Computed properties of AgInAsCl (P3m1)

The starting structure is that of CdS (P6_3mc), with Cd replaced by equal parts of Ag and In and S replaced by equal parts of As and Cl in one ordered arrangement.

The geometry is from r2SCAN (our DFT code, 500 eV cutoff) under symmetry constraints. Values from PBEsol (our DFT code) and the machine-learned potential MACE-MPA-0 follow a separate relaxation.

Computing times, on virtual CPUs of a shared Intel Xeon (Granite Rapids) server
Method | k-points | One run
r2SCAN (our DFT code) | 7×7×4 | 39 s on 1 CPU
r2SCAN (VASP) | 7×7×4 | not given
PBEsol (our DFT code) | 7×7×4 | 26 s on 1 CPU
LAK (VASP) | 7×7×4 | not given
MACE-MPA-0 | n/a | under 1 s on 1 CPU
One run is the wall time to compute the 4-atom cell from scratch, at fixed geometry with those k-points, plus any analysis of its bands, orbitals and charges, which differs between methods.

Formation energy (eV/atom): r2SCAN gives −0.483, PBEsol gives −0.292, MACE-MPA-0 gives −0.378
Bulk modulus (GPa): PBEsol gives 43, MACE-MPA-0 gives 37
Shear modulus (GPa): PBEsol gives 15, MACE-MPA-0 gives 11

At 0 K, PBEsol finds no imaginary vibration at the zone centre.

The crystal is trigonal (P3m1). Its primitive cell in POSCAR format:
AgInAsCl
1.0
4.2863 0 0
-2.1432 3.7121 0
0 0 7.0617
Cl As Ag In
1 1 1 1
Direct
0 0 0.858
0.6667 0.3333 0.3818
0.6667 0.3333 0.0261
0 0 0.488

In has 3 As at 2.59 and 1 Cl at 2.61 Å; Ag has 1 As at 2.51 and 3 Cl at 2.74 Å.